Relaxed structures: Sb5Se8

Films of Sb5Se8 with (001) faces were cut to different thicknesses. Each has the bulk's composition, and bare surfaces. The in-plane lattice was held at the bulk's, and all atoms relaxed.

Sb5Se8 (F-43m), relaxed in PBEsol:
{"group": "F-43m", "cell": {"a": 11.694}, "sites": [["Sb", "4a", 0, 0, 0], ["Sb", "16e", 0.1163, 0.1163, 0.3837], ["Se", "16e", 0.1191, 0.1191, 0.6191], ["Se", "16e", 0.1288, 0.1288, 0.1288]]}

The (001) surface of Sb5Se8 (F-43m), 5.8 Å film, relaxed in r2SCAN:
13
Lattice="8.3662 0 0 0 8.3662 0 0 0 16.0159" pbc="T T F"
Se 4.183 1.983 6.537
Se 4.183 6.383 6.537
Sb 2.062 0 6.682
Sb 6.304 0 6.682
Se 0 2.039 6.772
Se 0 6.327 6.772
Sb 4.183 4.183 8.008
Se 2.039 0 9.244
Se 6.327 0 9.244
Sb 0 2.062 9.334
Sb 0 6.304 9.334
Se 1.983 4.183 9.479
Se 6.383 4.183 9.479

The (001) surface of Sb5Se8 (F-43m), 5.8 Å film, relaxed in PBEsol:
13
Lattice="8.2688 0 0 0 8.2688 0 0 0 16.0159" pbc="T T F"
Se 4.134 1.953 6.518
Se 4.134 6.316 6.518
Sb 2.033 0 6.679
Sb 6.236 0 6.679
Se 0 2.039 6.775
Se 0 6.23 6.775
Sb 4.134 4.134 8.008
Se 2.039 0 9.241
Se 6.23 0 9.241
Sb 0 2.033 9.337
Sb 0 6.236 9.337
Se 1.953 4.134 9.498
Se 6.316 4.134 9.498

The (001) surface of Sb5Se8 (F-43m), 11.7 Å film, relaxed in r2SCAN:
26
Lattice="8.3662 0 0 0 8.3662 0 0 0 21.8633" pbc="T T F"
Se 4.183 1.895 6.503
Se 4.183 6.472 6.503
Sb 2.013 0 6.593
Sb 6.353 0 6.593
Se 0 2.041 6.622
Se 0 6.325 6.622
Sb 4.183 4.183 7.84
Se 1.977 0 9.205
Se 6.39 0 9.205
Sb 0 2.023 9.241
Sb 0 6.343 9.241
Se 2.119 4.183 9.421
Se 6.247 4.183 9.421
Se 0 2.064 12.442
Se 0 6.302 12.442
Sb 2.16 4.183 12.622
Sb 6.206 4.183 12.622
Se 4.183 2.207 12.658
Se 4.183 6.16 12.658
Sb 0 0 14.023
Se 2.142 4.183 15.242
Se 6.224 4.183 15.242
Sb 4.183 2.17 15.271
Sb 4.183 6.196 15.271
Se 2.288 0 15.36
Se 6.078 0 15.36

The (001) surface of Sb5Se8 (F-43m), 11.7 Å film, relaxed in PBEsol:
26
Lattice="8.2688 0 0 0 8.2688 0 0 0 21.8633" pbc="T T F"
Se 4.134 1.911 6.532
Se 4.134 6.357 6.532
Sb 1.968 0 6.7
Sb 6.3 0 6.7
Se 0 2.007 6.677
Se 0 6.262 6.677
Sb 4.134 4.134 7.898
Se 1.99 0 9.318
Se 6.278 0 9.318
Sb 0 1.995 9.347
Sb 0 6.274 9.347
Se 2.046 4.134 9.501
Se 6.222 4.134 9.501
Se 0 2.088 12.362
Se 0 6.181 12.362
Se 4.134 2.144 12.546
Sb 2.139 4.134 12.516
Sb 6.13 4.134 12.516
Se 4.134 6.125 12.546
Sb 0 0 13.965
Sb 4.134 2.166 15.163
Se 2.128 4.134 15.187
Se 6.141 4.134 15.187
Sb 4.134 6.103 15.163
Se 2.223 0 15.331
Se 6.046 0 15.331

The (001) surface of Sb5Se8 (F-43m), 17.5 Å film, relaxed in r2SCAN:
39
Lattice="8.3662 0 0 0 8.3662 0 0 0 27.7107" pbc="T T F"
Se 0 1.929 6.514
Se 4.183 2.063 6.492
Se 4.183 6.303 6.492
Se 0 6.437 6.514
Sb 1.95 0 6.63
Sb 6.416 0 6.63
Sb 4.183 4.183 7.864
Se 1.976 0 9.263
Se 6.39 0 9.263
Sb 0 2.017 9.3
Sb 0 6.349 9.3
Se 2.074 4.183 9.374
Se 6.292 4.183 9.374
Se 0 2.153 12.224
Se 0 6.213 12.224
Se 4.183 2.178 12.515
Sb 2.224 4.183 12.493
Sb 6.143 4.183 12.493
Se 4.183 6.188 12.515
Sb 0 0 13.855
Sb 4.183 2.224 15.218
Se 2.178 4.183 15.196
Se 6.188 4.183 15.196
Sb 4.183 6.143 15.218
Se 2.153 0 15.487
Se 6.213 0 15.487
Se 4.183 2.074 18.337
Se 4.183 6.292 18.337
Sb 2.017 0 18.41
Sb 6.349 0 18.41
Se 0 1.976 18.448
Se 0 6.39 18.448
Sb 4.183 4.183 19.847
Sb 0 1.95 21.081
Sb 0 6.416 21.081
Se 1.929 0 21.197
Se 6.437 0 21.197
Se 2.063 4.183 21.219
Se 6.303 4.183 21.219

The (001) surface of Sb5Se8 (F-43m), 17.5 Å film, relaxed in PBEsol:
39
Lattice="8.2688 0 0 0 8.2688 0 0 0 27.7107" pbc="T T F"
Se 0 1.943 6.582
Se 4.134 1.991 6.555
Se 0 6.326 6.582
Se 4.134 6.278 6.555
Sb 1.943 0 6.701
Sb 6.326 0 6.701
Sb 4.134 4.134 7.929
Se 1.979 0 9.332
Se 6.289 0 9.332
Sb 0 1.992 9.345
Sb 0 6.277 9.345
Se 2.034 4.134 9.471
Se 6.235 4.134 9.471
Se 0 2.135 12.241
Se 0 6.134 12.241
Se 4.134 2.135 12.496
Sb 2.202 4.134 12.496
Sb 6.067 4.134 12.496
Se 4.134 6.133 12.496
Sb 0 0 13.855
Sb 4.134 2.202 15.215
Se 2.135 4.134 15.215
Se 6.133 4.134 15.215
Sb 4.134 6.067 15.215
Se 2.135 0 15.47
Se 6.134 0 15.47
Se 4.134 2.034 18.239
Se 4.134 6.235 18.239
Sb 1.992 0 18.366
Sb 6.277 0 18.366
Se 0 1.979 18.378
Se 0 6.289 18.378
Sb 4.134 4.134 19.781
Sb 0 1.943 21.009
Sb 0 6.326 21.009
Se 1.943 0 21.129
Se 6.326 0 21.129
Se 1.991 4.134 21.156
Se 6.278 4.134 21.156
